Tetragonal CuZnHgBTe4 from first principles

CuZnHgBTe4 was modelled from CuHg2BSe4 (I-4) by replacing 50% of the Hg by Zn in an ordered pattern, then replacing Se by Te.

How was it computed?
We optimised the atoms and lattice with plane-wave HSE06 in VASP, keeping the symmetry. For comparison we relaxed it with r2SCAN (VASP) and the machine-learned potential PET-OMAD-S.

Computing times, on virtual CPUs of a shared Intel Xeon server
Method | k-points | One run
HSE06 (VASP) | 3×3×3 | not given
r2SCAN (VASP) | 7×7×7 | not given
mBJ (VASP) | 7×7×7 | not given
TASK (GPAW) | 7×7×7 | 8.5 min on 6 CPUs
PBE0 (VASP) | 3×3×3 | not given
PET-OMAD-S | n/a | under 1 s on 1 CPU
One run is the wall time to compute the 8-atom cell from scratch, at fixed geometry with those k-points, plus any analysis of its bands, orbitals and charges, which differs between methods. Semilocal runs correct the energies, forces and stresses of HSE06 (VASP) and PBE0 (VASP) for a coarse k-mesh, and a single run's time leaves them out.

Spin-orbit coupling is left out of the properties listed below, though the crystal holds Hg and Te. The HSE06 k-mesh is coarse, which can put its gap about 0.05 eV off.

What does the calculation predict?
Property | HSE06 | r2SCAN | PET-OMAD-S
Band gap (eV) | 1.11 | 0.56 | n/a
Formation energy (eV/atom) | −0.187 | −0.126 | −0.036
Volume per atom (Å³) | 26.35 | 26.27 | 25.75
Bulk modulus (GPa) | n/a | n/a | 57
Harmonic-mean electron mass (m_e) | 0.118 | 0.087 | n/a
Harmonic-mean hole mass (m_e) | 0.22 | 0.17 | n/a

In HSE06 the gap is direct. PBE0 typically makes a semiconductor's gap 0.5 eV too wide. The hybrid PBE0 in the program VASP disagrees on the band gap, giving 1.71 eV.

What is known of its stability?
At 0 K, PET-OMAD-S finds no imaginary vibration in a supercell of 64 atoms.

Where are the atoms?
data_CuZnHgBTe4
_symmetry_space_group_name_H-M 'I-4'
_symmetry_Int_Tables_number 82
_cell_length_a 6.055
_cell_length_b 6.055
_cell_length_c 11.499
_cell_angle_alpha 90
_cell_angle_beta 90
_cell_angle_gamma 90
loop_
_atom_site_label
_atom_site_fract_x
_atom_site_fract_y
_atom_site_fract_z
B1 0.5 0 0.25
Cu1 0 0 0
Te1 0.2944 0.2155 0.3723
Zn1 0 0 0.5
Hg1 0 0.5 0.25